Trigonal Mo2VC2 from first principles

This crystal was modelled from Ta2VC2 (R-3m) by replacing Ta by Mo.

Structure relaxed by r2SCAN in our DFT code. Relaxed separately: the hybrid HSE06 (our DFT code).

Computing times, on virtual CPUs of a shared AMD EPYC server
Method | k-points | One run
r2SCAN (our DFT code) | 13×13×13 | 40 s on 1 CPU
MS1 (VASP) | 13×13×13 | not given
r2SCAN+D3(BJ) (our DFT code) | 13×13×13 | 35 s on 1 CPU
HSE06 (our DFT code) | 11×11×11 | 30 s on 6 CPUs
One run is the wall time to compute the 5-atom cell from scratch, at fixed geometry with those k-points, plus any analysis of its bands, orbitals and charges, which differs between methods.

The formation energy's elemental references include diamond-cubic C. The plasma energy is the unscreened one, from the bands' slopes on the Fermi surface, which was sampled on a fine grid of its own, and not on the k-mesh. It is not the plasmon's energy, which is shifted by transitions between bands. Among metals that have been measured, Drude fits to optical data mostly come within 10% of such values for simple and noble metals. They are up to about 40% lower for transition metals and their compounds, and lower still for strongly correlated ones. The mean over directions is a root mean square. The resistivity is only the part that phonons cause in a perfect, ordered crystal, by the Boltzmann equation with harmonic phonons and no thermal expansion. In tests, half of 74 compounds measured 1.1 to 2 times r2SCAN's value, or 1.2 to 2.1 times PBEsol's, in part from their defects. A quarter measured more, carbides often several times as much, and a few about a third less than was computed. The mean over directions is the inverse of the mean conductivity, and is near a polycrystal's value. HSE06 tends to make a metal's bands too wide and its moments too large, so a GGA is often nearer to measurement.

data_Mo2VC2
_symmetry_space_group_name_H-M 'R-3m'
_symmetry_Int_Tables_number 166
_cell_length_a 2.971
_cell_length_b 2.971
_cell_length_c 21.637
_cell_angle_alpha 90
_cell_angle_beta 90
_cell_angle_gamma 120
loop_
_atom_site_label
_atom_site_fract_x
_atom_site_fract_y
_atom_site_fract_z
C1 0 0 0.3891
V1 0 0 0
Mo1 0 0 0.2219

Property | Method and value
Formation energy (eV/atom) | r2SCAN gives −0.298, HSE06 gives −0.270
Volume per atom (Å³) | r2SCAN gives 11.03, HSE06 gives 10.78
Resistivity from phonons at 300 K (mean over directions), in μΩ cm | r2SCAN gives 29.5
Drude plasma energy (mean over directions), in eV | r2SCAN gives 5.16

It has no band gap in r2SCAN, and the states at the Fermi level are mainly Mo d and V d. It has none in HSE06 either.

At 0 K, r2SCAN finds no imaginary vibration in a supercell of 625 atoms.